Crystal record: Y3Cu2 (P63/m)

This crystal was derived from Y3Ru2 (P63/m) by replacing Ru by Cu.

VASP relaxed the cell in PBEsol, with PBE PAW potentials (Cu, Y_sv), a 500 eV cutoff, Gaussian smearing of 0.1 eV. That geometry also served for LAK (VASP). A copy was also relaxed with the machine-learned potential MACE-MPA-0.

Computing times, on virtual CPUs of a shared server
Method | k-points | One run
PBEsol (VASP) | 5×5×7 | 1.9 min on 4 CPUs
LAK (VASP) | 5×5×7 | 5.5 min on 6 CPUs
MACE-MPA-0 | n/a | under 1 s on 1 CPU
One run is the wall time to compute the 10-atom cell from scratch, at fixed geometry with those k-points, plus any analysis of its bands, orbitals and charges, which differs between methods.

The density of states is a broadened average over interpolated bands, and can be 20% or more from the value at the Fermi level itself.

Property | Method and value
Formation energy (eV/atom) | PBEsol gives −0.085, MACE-MPA-0 gives −0.116
Volume per atom (Å³) | PBEsol gives 23.10, MACE-MPA-0 gives 24.21
Bulk modulus (GPa) | MACE-MPA-0 gives 60
Density of states at E_F (states/eV per atom) | PBEsol gives 1.16, LAK gives 0.91

It has no band gap in PBEsol.

At 0 K, MACE-MPA-0 finds no imaginary vibration in a supercell of 80 atoms.

The crystal is hexagonal (P63/m). Its primitive cell in fractional coordinates:
a, b, c = 7.493, 7.493, 4.751 Å; α, β, γ = 90°, 90°, 120°
Y 0.3103 0.9312 0.75
Y 0.6897 0.0688 0.25
Y 0.6209 0.6897 0.75
Y 0.3791 0.3103 0.25
Y 0.0688 0.3791 0.75
Y 0.9312 0.6209 0.25
Cu 0.6667 0.3333 0.75
Cu 0.3333 0.6667 0.25
Cu 0 0 0
Cu 0 0 0.5